Relaxed structures from a DFT study of interstitial Cl in In2O3 (Ia-3)

They can include metastable forms and reference structures, such as a clean host or a free molecule. Learned potentials proposed many of the starting structures, and made any amorphous part.

A periodic cell (ClIn32O48, charge -1), relaxed in r2SCAN:
81
Lattice="0 0 -10.1568 0 10.1568 0 10.1568 0 0" pbc="T T T"
In 7.604 7.315 -10.152
In 0.056 0.054 -10.107
O 4.059 1.516 -9.609
O 6.501 3.763 -9.229
O 1.42 6.482 -9.227
O 8.745 8.855 -9.203
O 9.128 1.46 -8.822
O 3.675 4.159 -8.826
O 6 6.527 -8.848
O 4.118 8.762 -8.796
O 6.484 0.935 -8.742
O 0.567 4.048 -8.659
O 8.726 6.14 -8.731
O 1.339 9.124 -8.699
Cl 1.826 1.817 -8.344
In 5.066 2.503 -8.047
In 10.137 7.616 -7.963
In 2.115 5.066 -7.659
In 7.224 5.091 -7.655
In 7.976 10.15 -7.616
In 2.889 9.954 -7.474
In 9.963 2.68 -7.27
In 5.072 7.578 -7.274
O 4.157 1.333 -6.49
O 5.995 3.62 -6.48
O 3.683 5.996 -6.542
O 6.43 9.152 -6.519
O 8.693 4.194 -6.428
O 0.933 6.498 -6.4
O 9.157 8.71 -6.403
O 1.503 0.564 -6.111
O 6.461 6.386 -6.053
O 8.76 1.363 -6.045
O 1.337 3.673 -6.006
O 3.737 8.689 -5.964
In 2.504 2.115 -5.096
In 7.579 2.887 -5.092
In 5.02 5.02 -5.141
In 10.135 5.064 -5.055
In 2.507 7.223 -5.07
In 7.602 7.921 -5.096
In 5.108 10.135 -5.097
In 10.112 10.112 -4.986
O 6.527 1.314 -4.165
O 3.62 3.683 -4.167
O 8.717 6.413 -4.098
O 1.432 8.726 -4.021
O 4.109 6.46 -3.774
O 3.763 0.933 -3.663
O 0.935 1.42 -3.68
O 9.153 3.643 -3.734
O 6.388 4.108 -3.703
O 6.065 8.716 -3.748
O 1.315 5.998 -3.637
O 8.806 9.143 -3.631
In 5.092 2.507 -2.938
In 0.012 7.604 -2.847
In 7.316 0.011 -2.558
In 2.889 5.073 -2.584
In 7.922 5.066 -2.561
In 2.199 10.139 -2.544
In 10.152 2.547 -2.187
In 5.067 7.603 -2.24
O 4.197 3.739 -1.473
O 8.858 0.959 -1.417
O 6.145 1.432 -1.438
O 1.365 4.119 -1.404
O 6.414 6.065 -1.447
O 9.145 6.53 -1.357
O 3.759 9.157 -1.45
O 0.961 8.744 -1.305
O 1.462 1.341 -1.036
O 8.712 3.759 -1.007
O 3.644 6.431 -1.008
O 6.53 8.806 -1.017
In 2.683 2.896 -0.203
In 7.619 2.199 -0.024
In 5.066 5.108 -0.027
In 10.112 5.175 -0.049
In 2.548 7.976 -0.01
In 5.175 10.115 -0.05

A periodic cell (ClIn32O48, charge +1), relaxed in r2SCAN:
81
Lattice="0 0 -10.1568 0 10.1568 0 10.1568 0 0" pbc="T T T"
O 3.712 1.357 -9.256
O 6.51 3.732 -9.205
O 1.455 6.384 -9.24
O 8.766 8.809 -9.22
O 4.189 8.688 -8.875
O 1.449 9.164 -8.871
O 9.172 1.405 -8.814
O 0.96 3.654 -8.842
O 8.798 6.003 -8.782
O 6.047 6.494 -8.829
O 6.432 0.956 -8.741
O 3.739 4.109 -8.742
In 0.013 7.519 -8.088
In 5.099 2.552 -7.993
In 3.045 10.127 -7.753
In 2.2 5.074 -7.63
In 7.248 5.09 -7.638
In 7.933 10.119 -7.629
In 10.076 2.619 -7.319
In 5.069 7.595 -7.281
O 1.486 1.103 -6.775
Cl 0.421 9.779 -6.604
O 4.137 1.427 -6.454
O 8.78 4.139 -6.507
O 3.7 6.076 -6.513
O 0.953 6.495 -6.461
O 9.032 8.48 -6.503
O 6.404 9.177 -6.489
O 6.008 3.678 -6.436
O 1.396 3.712 -6.069
O 6.466 6.401 -6.055
O 3.63 8.844 -6.084
O 8.678 1.383 -5.985
In 5.072 0.006 -5.091
In 2.598 2.231 -5.123
In 7.547 2.949 -5.081
In 5.027 5.106 -5.097
In 10.145 5.086 -5.093
In 2.474 7.348 -5.101
In 7.537 7.894 -5.039
In 9.82 0.298 -4.49
O 6.506 1.347 -4.101
O 3.649 3.757 -4.125
O 8.72 6.398 -4.104
O 1.339 8.887 -4.039
O 4.067 6.543 -3.769
O 3.739 0.989 -3.682
O 1.051 1.567 -3.721
O 9.172 3.635 -3.747
O 6.382 4.142 -3.66
O 1.334 6.055 -3.691
O 5.993 8.74 -3.741
O 8.681 9.085 -3.548
In 5.069 2.56 -2.886
In 0.014 7.578 -2.867
In 2.881 5.097 -2.569
In 2.239 0.006 -2.526
In 7.175 0.003 -2.496
In 7.946 5.072 -2.544
In 0.02 2.619 -2.151
In 5.072 7.595 -2.213
O 8.84 0.97 -1.506
O 4.102 3.664 -1.362
O 1.357 4.145 -1.432
O 6.416 6.045 -1.439
O 0.973 8.729 -1.361
O 3.768 9.19 -1.449
O 6.046 1.451 -1.335
O 9.184 6.49 -1.347
O 1.428 1.359 -0.984
O 8.722 3.738 -0.97
O 3.666 6.404 -0.999
O 6.5 8.8 -0.97
In 2.569 7.934 -0.061
In 7.626 2.192 -0.008
In 2.551 2.896 -0.012
In 0.001 5.072 -0.025
In 5.081 5.071 -0.018
In 7.612 7.263 -0.017
In 5.108 10.149 -0.026
In 0.019 10.154 -0.032

A periodic cell (ClIn32O48, charge +3), relaxed in r2SCAN:
81
Lattice="0 0 -10.1568 0 10.1568 0 10.1568 0 0" pbc="T T T"
In 0.007 0.023 -10.112
In 7.617 2.222 -10.122
In 5.094 5.095 -10.143
In 2.571 7.953 -10.107
O 3.725 1.408 -9.267
O 6.516 3.763 -9.174
O 1.422 6.426 -9.17
O 8.729 8.809 -9.218
O 0.997 3.68 -8.813
O 8.78 5.982 -8.774
O 6.048 6.527 -8.801
O 4.13 8.764 -8.809
O 6.433 0.976 -8.714
O 9.186 1.418 -8.732
O 3.751 4.139 -8.712
O 1.308 9.204 -8.509
In 10.047 7.499 -8.089
In 5.125 2.594 -7.977
In 3.043 0.138 -7.75
In 2.232 5.127 -7.62
In 7.263 5.088 -7.607
In 7.93 10.112 -7.646
In 0.027 2.61 -7.286
In 5.07 7.62 -7.279
O 1.435 1.053 -6.549
O 8.833 4.129 -6.474
O 3.765 6.064 -6.473
O 9.143 8.696 -6.474
O 6.376 9.196 -6.479
O 4.179 1.454 -6.44
O 6.063 3.677 -6.404
O 0.99 6.744 -6.353
O 8.742 1.386 -5.977
O 1.432 3.815 -6.045
O 6.508 6.435 -6.04
O 3.434 8.888 -6.036
In 0.95 9.245 -5.986
In 2.619 2.275 -5.159
In 5.049 0.021 -5.057
In 0.003 5.135 -5.058
In 5.125 5.076 -5.059
In 7.587 7.962 -5.071
In 7.575 2.98 -5.026
In 2.693 7.142 -4.94
Cl 9.548 0.656 -4.423
O 6.488 1.366 -4.103
O 3.667 3.759 -4.11
O 8.765 6.502 -4.075
O 1.502 8.757 -4.023
O 0.821 1.422 -3.758
O 3.636 1.015 -3.674
O 9.208 3.684 -3.712
O 4.209 6.46 -3.67
O 6.053 8.766 -3.726
O 6.425 4.138 -3.607
O 1.379 6.018 -3.623
O 8.826 9.239 -3.583
In 5.07 2.566 -2.861
In 0.073 7.586 -2.816
In 7.207 0.054 -2.474
In 2.92 5.068 -2.489
In 7.964 5.114 -2.512
In 2.24 10.132 -2.471
In 5.107 7.625 -2.152
In 10.113 2.621 -2.088
O 8.818 0.986 -1.392
O 1.35 4.122 -1.409
O 6.428 6.062 -1.408
O 3.767 9.19 -1.393
O 6.045 1.472 -1.321
O 4.124 3.673 -1.325
O 9.212 6.52 -1.321
O 0.998 8.749 -1.261
O 1.424 1.356 -0.997
O 6.517 8.833 -0.959
O 8.706 3.77 -0.932
O 3.66 6.434 -0.939
In 5.125 0.018 -0.01
In 2.559 2.925 -0.005
In 0.011 5.071 -0.007
In 7.596 7.266 -0.013

A periodic cell (ClIn32O48, atomic moments summing to 0.9 μB), relaxed in r2SCAN:
81
Lattice="0 0 -10.1568 0 10.1568 0 10.1568 0 0" pbc="T T T"
In 7.616 2.197 -10.155
In 5.15 10.08 -10.154
In 0.045 0.038 -10.12
In 2.525 7.964 -10.147
O 4.072 1.675 -9.783
O 6.491 3.746 -9.211
O 1.393 6.441 -9.221
O 8.726 8.834 -9.196
O 0.805 3.825 -8.852
O 9.176 1.428 -8.803
O 3.707 4.174 -8.795
O 6.025 6.522 -8.834
O 6.434 0.945 -8.72
O 8.755 6.074 -8.74
O 4.08 8.783 -8.743
O 1.306 9.088 -8.667
Cl 2.198 1.636 -8.472
In 5.051 2.53 -8.006
In 10.098 7.587 -7.954
In 2.143 5.078 -7.662
In 7.251 5.056 -7.644
In 7.967 10.14 -7.605
In 10.129 2.542 -7.276
In 5.099 7.574 -7.258
In 2.78 9.816 -7.311
O 4.131 1.303 -6.465
O 6.008 3.62 -6.453
O 8.781 4.107 -6.514
O 3.7 6.022 -6.53
O 6.424 9.151 -6.503
O 0.943 6.481 -6.425
O 9.162 8.707 -6.39
O 1.285 0.805 -6.284
O 1.399 3.688 -6.075
O 6.495 6.372 -6.053
O 8.711 1.335 -6.043
O 3.751 8.685 -5.883
In 5.138 0.001 -5.063
In 2.526 2.143 -5.087
In 7.594 2.882 -5.103
In 5.044 5.04 -5.118
In 10.132 5.05 -5.093
In 2.501 7.208 -5.056
In 7.603 7.921 -5.072
In 10.071 10.137 -4.975
O 3.629 3.705 -4.163
O 6.529 1.336 -4.104
O 8.733 6.404 -4.118
O 1.424 8.787 -4.079
O 9.156 3.643 -3.761
O 4.118 6.482 -3.764
O 3.753 0.955 -3.66
O 0.951 1.424 -3.705
O 6.395 4.106 -3.691
O 1.312 6.029 -3.675
O 6.063 8.723 -3.727
O 8.791 9.143 -3.608
In 5.08 2.53 -2.892
In 0.008 7.61 -2.865
In 2.889 5.112 -2.606
In 7.928 5.079 -2.57
In 2.202 0.015 -2.525
In 7.286 10.155 -2.523
In 10.115 2.544 -2.211
In 5.06 7.615 -2.219
O 4.139 3.775 -1.457
O 1.277 4.203 -1.527
O 8.824 0.957 -1.402
O 6.088 1.423 -1.368
O 6.412 6.064 -1.446
O 9.146 6.531 -1.364
O 3.741 9.178 -1.403
O 0.966 8.76 -1.319
O 1.419 1.405 -1.026
O 8.691 3.749 -1.004
O 3.633 6.443 -0.986
O 6.508 8.796 -0.986
In 2.508 3.106 -0.199
In 5.084 5.107 -0.028
In 10.087 5.14 -0.042
In 7.608 7.291 -0.006

A periodic cell (ClIn32O48, charge +2, atomic moments summing to 0.9 μB), relaxed in r2SCAN:
81
Lattice="0 0 -10.1568 0 10.1568 0 10.1568 0 0" pbc="T T T"
In 0.016 0.01 -10.112
In 7.622 2.207 -10.137
In 2.561 2.92 -10.138
In 5.093 5.089 -10.137
In 2.57 7.951 -10.114
O 3.733 1.396 -9.253
O 6.52 3.753 -9.17
O 1.436 6.414 -9.169
O 8.738 8.794 -9.221
O 9.186 1.405 -8.762
O 0.984 3.68 -8.801
O 8.789 5.987 -8.76
O 6.049 6.522 -8.797
O 4.14 8.751 -8.822
O 6.423 0.969 -8.734
O 3.748 4.133 -8.702
O 1.314 9.19 -8.529
In 10.083 7.501 -8.068
In 5.125 2.58 -7.967
In 3.04 0.104 -7.738
In 7.906 10.089 -7.672
In 2.218 5.106 -7.598
In 7.262 5.094 -7.598
In 10.141 2.597 -7.297
In 5.066 7.618 -7.269
O 1.45 1.069 -6.606
O 8.822 4.122 -6.463
O 3.757 6.058 -6.472
O 9.139 8.672 -6.494
O 6.373 9.18 -6.489
O 4.17 1.452 -6.43
O 6.042 3.695 -6.405
O 0.981 6.677 -6.353
O 8.539 1.354 -6.1
O 1.414 3.784 -6.034
O 6.508 6.441 -6.028
O 3.475 8.879 -6.044
In 0.823 9.371 -5.877
In 5.064 0.021 -5.059
In 2.606 2.257 -5.115
In 7.553 2.984 -5.028
In 0.007 5.117 -5.044
In 5.114 5.09 -5.048
In 2.666 7.168 -4.964
In 7.597 7.975 -5.046
Cl 9.666 1.064 -4.628
O 6.494 1.372 -4.101
O 3.667 3.761 -4.099
O 8.746 6.447 -4.084
O 1.515 8.767 -4.03
O 3.699 0.996 -3.658
O 9.198 3.691 -3.694
O 4.183 6.473 -3.675
O 6.021 8.762 -3.73
O 1.024 1.483 -3.628
O 6.414 4.144 -3.6
O 1.368 6.037 -3.612
O 8.783 9.103 -3.579
In 5.079 2.554 -2.856
In 0.031 7.616 -2.825
In 2.234 0.002 -2.467
In 7.279 0.035 -2.524
In 2.912 5.072 -2.49
In 7.967 5.106 -2.506
In 5.104 7.631 -2.158
In 10.139 2.601 -2.082
O 8.841 0.982 -1.393
O 1.359 4.121 -1.392
O 6.425 6.057 -1.406
O 3.759 9.19 -1.395
O 6.075 1.451 -1.341
O 4.125 3.665 -1.318
O 9.211 6.512 -1.314
O 1.005 8.742 -1.268
O 6.528 8.83 -0.972
O 1.439 1.348 -0.922
O 8.716 3.762 -0.927
O 3.666 6.43 -0.938
In 5.126 0.017 -0.034
In 0.012 5.073 -0.003
In 7.6 7.264 -0.014

A periodic cell (ClIn32O48, charge +2, atomic moments summing to 0.9 μB), relaxed in r2SCAN:
81
Lattice="0 0 -10.1568 0 10.1568 0 10.1568 0 0" pbc="T T T"
In 10.131 10.153 -10.132
O 6.544 3.762 -9.253
O 3.654 1.352 -9.231
O 1.416 6.419 -9.204
O 8.698 8.823 -9.172
O 6.041 6.495 -8.856
O 4.084 8.739 -8.856
O 9.171 1.42 -8.806
O 0.969 3.644 -8.838
O 3.726 4.141 -8.791
O 8.823 6.052 -8.76
O 1.317 9.176 -8.752
O 6.4 0.975 -8.735
In 5.103 2.635 -8.124
In 10.136 7.62 -7.985
In 2.841 0.012 -7.711
In 2.175 5.066 -7.657
In 7.297 5.103 -7.667
In 7.928 0.011 -7.604
In 5.026 7.566 -7.361
In 0.013 2.533 -7.303
O 4.057 1.57 -6.564
O 8.849 4.146 -6.557
O 1.387 0.975 -6.498
O 6.061 3.724 -6.48
O 3.716 6.022 -6.519
O 0.919 6.478 -6.462
O 9.17 8.75 -6.431
O 6.346 9.091 -6.447
O 3.509 8.755 -6.162
O 8.747 1.363 -6.052
O 1.431 3.738 -6.06
O 6.497 6.449 -6.087
Cl 5.575 1.275 -5.56
In 0.008 0 -5.09
In 7.738 3.004 -5.111
In 0.009 5.075 -5.098
In 5.079 5.099 -5.098
In 2.432 7.185 -5.134
In 7.672 7.93 -5.09
In 2.48 2.221 -5.035
In 4.604 9.451 -4.614
O 3.685 3.718 -4.116
O 8.743 6.404 -4.124
O 1.47 8.815 -4.116
O 6.737 1.378 -4.047
O 4.115 6.607 -3.792
O 0.952 1.417 -3.727
O 9.235 3.684 -3.736
O 6.433 4.109 -3.698
O 1.342 6.023 -3.663
O 8.844 9.17 -3.662
O 3.702 0.929 -3.615
O 6.149 8.619 -3.624
In 5.112 2.55 -2.864
In 0.015 7.6 -2.884
In 2.882 5.069 -2.558
In 2.116 0.006 -2.476
In 7.981 5.073 -2.542
In 7.348 10.084 -2.466
In 10.153 2.545 -2.188
In 5.095 7.536 -2.09
O 3.742 9.165 -1.48
O 8.836 0.96 -1.415
O 6.071 1.389 -1.378
O 4.118 3.644 -1.364
O 1.348 4.109 -1.448
O 6.439 6.01 -1.427
O 9.192 6.5 -1.357
O 0.939 8.724 -1.332
O 8.741 3.73 -0.985
O 3.632 6.388 -0.985
O 1.398 1.342 -0.942
O 6.5 8.796 -0.929
In 7.645 2.188 -0.011
In 2.523 2.896 -0.033
In 0.005 5.075 -0.021
In 5.083 5.071 -0.034
In 7.643 7.263 -0.004
In 2.511 7.941 -0.028
In 5.071 10.153 -0.026

A periodic cell (ClIn32O48, charge +1), relaxed in r2SCAN:
81
Lattice="0 0 -10.1568 0 10.1568 0 10.1568 0 0" pbc="T T T"
In 7.558 2.191 -10.118
In 2.619 2.902 -10.119
In 10.155 5.175 -10.124
In 7.598 7.301 -10.144
In 2.576 7.945 -10.143
In 0.02 10.073 -10.124
O 3.693 1.339 -9.191
O 6.482 3.753 -9.191
O 1.446 6.431 -9.174
O 8.729 8.816 -9.174
O 9.213 1.438 -8.86
O 0.962 3.652 -8.86
O 6.036 6.516 -8.822
O 4.138 8.732 -8.821
O 6.422 0.967 -8.718
O 3.753 4.124 -8.718
O 8.807 6.082 -8.723
O 1.368 9.167 -8.722
In 5.088 2.546 -7.976
In 0.009 7.624 -7.98
In 7.963 0.003 -7.628
In 2.212 5.088 -7.628
In 7.253 5.106 -7.637
In 2.923 10.141 -7.637
In 0.009 2.545 -7.308
In 5.088 7.624 -7.268
O 1.37 0.985 -6.575
O 8.805 4.105 -6.573
O 3.748 6.052 -6.509
O 0.999 6.552 -6.45
O 9.175 8.695 -6.45
O 6.427 9.196 -6.508
O 4.173 1.4 -6.446
O 6.003 3.691 -6.447
O 8.742 1.326 -6.092
O 1.433 3.764 -6.091
O 6.511 6.428 -6.045
O 3.664 8.819 -6.045
In 2.656 2.211 -5.188
In 7.52 2.878 -5.189
In 10.112 5.205 -5.199
In 0.063 10.04 -5.2
In 5.074 5.105 -5.071
In 2.567 7.253 -5.082
In 7.607 7.994 -5.082
In 5.102 10.142 -5.071
O 6.53 1.355 -4.123
O 3.646 3.736 -4.124
O 8.717 6.491 -4.108
O 1.457 8.754 -4.107
O 1.214 1.182 -3.893
Cl 0.008 2.546 -3.886
O 8.963 3.904 -3.891
O 3.802 0.959 -3.651
O 6.377 4.132 -3.652
O 1.313 6.005 -3.682
O 4.106 6.508 -3.727
O 6.07 8.739 -3.727
O 8.862 9.24 -3.681
In 5.089 2.546 -2.882
In 0.01 7.624 -2.888
In 7.31 0.021 -2.558
In 2.865 5.07 -2.559
In 7.889 5.167 -2.537
In 2.288 10.08 -2.537
In 5.088 7.624 -2.2
In 0.01 2.546 -1.555
O 4.112 3.663 -1.35
O 6.395 6.079 -1.404
O 3.78 9.168 -1.402
O 8.814 0.932 -1.329
O 6.065 1.429 -1.349
O 1.362 4.159 -1.328
O 9.169 6.537 -1.34
O 1.006 8.712 -1.339
O 3.641 6.412 -0.987
O 6.534 8.837 -0.986
O 1.524 1.277 -0.918
O 8.653 3.814 -0.917
In 5.063 5.099 -0.004
In 5.112 10.149 -0.003

A periodic cell (ClIn32O48, charge +1), relaxed in r2SCAN:
81
Lattice="0 0 -10.1568 0 10.1568 0 10.1568 0 0" pbc="T T T"
In 10.144 0.004 -10.145
In 7.663 2.218 -10.095
In 2.488 2.874 -10.087
In 0.048 5.118 -10.081
In 7.613 7.309 -10.105
In 5.093 10.108 -10.088
O 3.649 1.322 -9.183
O 6.505 3.736 -9.173
O 1.464 6.437 -9.157
O 8.736 8.837 -9.17
O 9.204 1.424 -8.791
O 0.972 3.662 -8.764
O 6.044 6.484 -8.809
O 4.106 8.704 -8.809
O 6.433 0.977 -8.711
O 3.751 4.115 -8.715
O 8.823 6.075 -8.689
O 1.341 9.19 -8.743
In 5.069 2.537 -7.962
In 0.017 7.638 -7.939
In 2.2 5.083 -7.609
In 7.277 5.086 -7.599
In 2.865 10.14 -7.622
In 7.968 10.148 -7.609
In 10.143 2.545 -7.256
In 5.069 7.585 -7.278
O 1.306 0.957 -6.519
O 8.811 4.105 -6.484
O 3.714 6.044 -6.504
O 6.425 9.146 -6.539
O 4.088 1.419 -6.439
O 6.036 3.64 -6.385
O 0.975 6.505 -6.41
O 9.184 8.735 -6.403
O 3.646 8.789 -6.075
O 8.715 1.33 -6.035
O 1.429 3.743 -6.031
O 6.485 6.395 -6.019
In 5.092 10.119 -5.162
In 10.139 0.004 -5.072
In 2.49 2.163 -5.131
In 7.621 2.852 -5.1
In 4.979 5.05 -5.135
In 0.013 5.088 -5.086
In 2.535 7.279 -5.068
In 7.612 7.955 -5.078
O 6.37 1.362 -4.133
O 3.682 3.635 -4.07
O 8.818 6.493 -4.114
O 1.403 8.815 -4.128
O 3.576 0.739 -3.801
O 6.645 4.532 -3.795
O 6.044 8.738 -3.752
O 0.939 1.443 -3.723
O 9.176 3.691 -3.711
O 4.105 6.457 -3.736
O 1.349 6.041 -3.638
O 8.8 9.225 -3.639
In 0.039 7.675 -2.895
In 4.587 2.139 -2.745
In 7.252 0.026 -2.551
In 2.87 5.064 -2.516
In 2.107 10.108 -2.516
Cl 6.528 3.455 -2.443
In 8.256 5.285 -2.44
In 10.155 2.57 -2.169
In 5.1 7.613 -2.209
O 8.777 1.013 -1.406
O 1.323 4.138 -1.397
O 6.506 6.089 -1.414
O 3.746 9.214 -1.431
O 5.993 1.401 -1.292
O 3.984 3.578 -1.294
O 0.974 8.738 -1.317
O 9.302 6.643 -1.243
O 1.41 1.345 -0.964
O 3.696 6.411 -0.976
O 6.507 8.835 -0.969
O 8.823 3.797 -0.869
In 5.097 5.058 -0.019
In 2.56 7.955 -0.001

A periodic cell (ClIn32O48, charge -1), relaxed in r2SCAN:
81
Lattice="0 0 -10.1568 0 10.1568 0 10.1568 0 0" pbc="T T T"
In 0.08 0.057 -10.101
In 7.63 7.32 -10.149
O 4.136 1.581 -9.68
O 6.529 3.771 -9.223
O 1.444 6.487 -9.218
O 8.767 8.861 -9.197
O 9.172 1.462 -8.814
O 3.694 4.185 -8.837
O 6.024 6.539 -8.848
O 4.131 8.775 -8.791
O 6.508 0.938 -8.728
O 8.749 6.149 -8.724
O 1.351 9.141 -8.687
O 0.56 4.058 -8.631
Cl 1.926 1.868 -8.315
In 5.079 2.507 -8.045
In 0.001 7.618 -7.952
In 2.136 5.065 -7.656
In 7.254 5.09 -7.652
In 8.005 10.148 -7.605
In 2.889 9.946 -7.453
In 10.006 2.667 -7.263
In 5.096 7.577 -7.27
O 4.189 1.32 -6.492
O 6.01 3.619 -6.484
O 3.702 5.999 -6.54
O 6.451 9.143 -6.519
O 8.713 4.186 -6.421
O 0.956 6.498 -6.394
O 9.18 8.711 -6.388
O 1.511 0.576 -6.109
O 6.484 6.379 -6.054
O 8.781 1.359 -6.041
O 1.355 3.67 -5.988
O 3.758 8.686 -5.954
In 2.53 2.119 -5.091
In 7.597 2.89 -5.092
In 5.041 5.019 -5.143
In 10.155 5.061 -5.051
In 2.525 7.224 -5.063
In 7.623 7.912 -5.09
In 5.137 10.137 -5.095
In 10.127 10.118 -4.968
O 6.554 1.311 -4.167
O 3.644 3.683 -4.171
O 8.74 6.413 -4.088
O 1.456 8.734 -4.011
O 4.132 6.465 -3.777
O 3.789 0.939 -3.659
O 0.964 1.426 -3.667
O 9.174 3.642 -3.726
O 6.41 4.106 -3.705
O 6.093 8.716 -3.746
O 1.335 6.002 -3.633
O 8.827 9.142 -3.619
In 5.122 2.507 -2.931
In 0.036 7.606 -2.839
In 7.343 0.015 -2.552
In 2.916 5.084 -2.587
In 7.941 5.064 -2.558
In 2.228 10.147 -2.534
In 0.015 2.552 -2.174
In 5.091 7.607 -2.24
O 4.228 3.765 -1.49
O 8.891 0.957 -1.405
O 6.194 1.444 -1.441
O 1.385 4.129 -1.404
O 6.444 6.074 -1.444
O 9.171 6.534 -1.351
O 3.788 9.168 -1.443
O 0.987 8.748 -1.294
O 1.49 1.343 -1.014
O 8.738 3.763 -0.999
O 3.67 6.443 -1.007
O 6.552 8.811 -1.014
In 2.71 2.907 -0.22
In 7.645 2.203 -0.011
In 5.094 5.116 -0.025
In 10.134 5.179 -0.042
In 2.572 7.982 -0.007
In 5.2 10.112 -0.035

A periodic cell (ClIn64O96, charge -1), relaxed in r2SCAN:
161
Lattice="-10.1568 -10.1568 0 -10.1568 0 -10.1568 0 -10.1568 -10.1568" pbc="T T T"
In -20.261 -20.261 -20.26
O -11.565 -11.475 -19.335
O -16.639 -16.145 -18.964
O -14.252 -13.782 -18.97
Cl -18.504 -18.51 -18.509
In -13.052 -15.244 -17.787
In -12.367 -10.159 -17.766
In -15.259 -12.71 -17.433
In -10.351 -7.475 -17.416
O -16.616 -14.289 -16.684
O -13.911 -11.141 -16.669
O -16.148 -18.966 -16.637
O -14.29 -16.685 -16.614
O -11.17 -11.6 -16.558
O -8.644 -9.592 -16.255
O -13.844 -13.921 -16.21
O -11.566 -8.794 -16.192
O -18.964 -16.638 -16.147
In -12.71 -17.434 -15.258
In -15.278 -15.278 -15.277
In -17.788 -13.051 -15.242
In -12.723 -12.387 -15.243
In -7.646 -8.035 -15.237
In -10.152 -5.072 -15.188
In -10.207 -10.199 -15.136
O -13.783 -18.97 -14.25
O -16.685 -16.615 -14.288
O -11.59 -13.91 -14.272
O -13.804 -8.829 -14.316
O -8.724 -11.573 -14.169
O -11.141 -16.67 -13.91
O -16.212 -13.844 -13.92
O -14.274 -11.589 -13.909
O -11.135 -6.497 -13.856
O -13.921 -16.211 -13.842
O -18.971 -14.252 -13.782
O -8.83 -14.316 -13.803
O -11.519 -11.177 -13.785
O -6.398 -9.209 -13.804
O -9.215 -8.741 -13.802
In -15.244 -17.788 -13.05
In -10.145 -12.72 -13.014
In -17.434 -15.259 -12.708
In -12.387 -15.244 -12.721
In -7.962 -10.156 -12.681
In -13.017 -10.145 -12.719
In -2.855 -10.15 -12.675
In -12.35 -5.071 -12.674
In -10.159 -17.767 -12.366
In -15.245 -12.722 -12.386
In -5.071 -12.675 -12.35
In -10.152 -7.61 -12.314
O -11.476 -19.337 -11.563
O -8.794 -16.192 -11.566
O -13.91 -14.273 -11.588
O -16.56 -11.17 -11.597
O -6.407 -11.102 -11.573
O -11.47 -9.197 -11.574
O -14.169 -8.724 -11.573
O -8.809 -6.04 -11.566
O -11.177 -13.787 -11.517
O -19.337 -11.564 -11.474
O -9.196 -11.575 -11.469
O -4.104 -8.723 -11.499
O -6.048 -6.515 -11.508
O -11.112 -3.644 -11.477
O -11.599 -16.559 -11.169
O -13.788 -11.518 -11.175
O -16.67 -13.911 -11.139
O -6.497 -13.856 -11.135
O -3.644 -11.478 -11.111
O -8.708 -8.813 -11.088
O -11.574 -6.407 -11.102
In -7.474 -17.414 -10.354
In -5.072 -15.188 -10.151
In -10.199 -15.138 -10.204
In -17.768 -12.367 -10.157
In -7.61 -12.315 -10.151
In -15.139 -10.205 -10.197
In -12.683 -7.963 -10.155
In -2.547 -7.945 -10.167
In -5.091 -5.085 -10.169
In -12.721 -13.016 -10.144
In -10.142 -10.142 -10.141
In -5.073 -10.143 -10.148
In -7.616 -7.27 -10.145
In -10.149 -5.073 -10.142
In -12.677 -2.854 -10.149
O -16.251 -8.634 -9.601
O -8.742 -13.803 -9.213
O -11.575 -11.471 -9.195
O -6.498 -8.806 -9.182
O -13.805 -6.397 -9.208
O -3.655 -6.405 -9.19
O -8.721 -3.759 -9.181
O -14.317 -13.803 -8.828
O -16.194 -11.564 -8.791
O -6.039 -11.567 -8.808
O -11.09 -8.709 -8.811
O -1.059 -8.714 -8.809
O -9.183 -6.498 -8.805
O -11.573 -14.171 -8.723
O -8.813 -11.089 -8.707
O -13.804 -9.215 -8.74
O -3.759 -9.182 -8.719
O -6.418 -6.048 -8.736
O -11.501 -4.104 -8.722
O -8.812 -1.061 -8.711
O -9.592 -16.259 -8.642
In -10.156 -12.682 -7.961
In -15.24 -7.646 -8.034
In -5.081 -7.614 -7.957
In -10.17 -2.548 -7.943
In -8.036 -15.238 -7.645
In -12.316 -10.152 -7.609
In -7.27 -10.147 -7.615
In -7.959 -5.081 -7.613
In -2.908 -5.05 -7.624
In -17.421 -10.357 -7.468
In -10.147 -7.616 -7.269
In -5.051 -2.556 -7.251
O -13.856 -11.136 -6.496
O -8.806 -9.183 -6.497
O -11.51 -6.048 -6.514
O -6.426 -4.13 -6.5
O -9.21 -13.805 -6.396
O -11.102 -11.574 -6.406
O -6.048 -8.737 -6.417
O -4.13 -6.5 -6.425
O -1.441 -5.952 -6.395
O -9.192 -3.655 -6.404
O -6.515 -11.51 -6.047
O -11.567 -8.809 -6.038
O -8.738 -6.418 -6.047
O -3.653 -3.735 -6.03
O -6.395 -1.443 -5.948
In -12.675 -12.35 -5.069
In -15.188 -10.152 -5.071
In -5.086 -10.17 -5.089
In -10.143 -10.149 -5.072
In -7.614 -7.958 -5.079
In -2.556 -7.253 -5.051
In -10.171 -5.091 -5.084
In -5.082 -5.082 -5.081
In -7.626 -2.909 -5.048
O -8.723 -11.5 -4.102
O -6.501 -6.426 -4.13
O -1.419 -3.719 -4.074
O -9.183 -8.72 -3.758
O -6.406 -9.19 -3.654
O -3.735 -6.03 -3.653
O -6.031 -3.654 -3.734
O -4.075 -1.419 -3.719
O -11.478 -11.112 -3.643
In -10.15 -12.677 -2.853
In -5.05 -7.624 -2.907
In -7.253 -5.05 -2.556
In -7.945 -10.169 -2.546
O -5.951 -6.392 -1.443
O -3.719 -4.075 -1.419
O -8.714 -8.81 -1.059
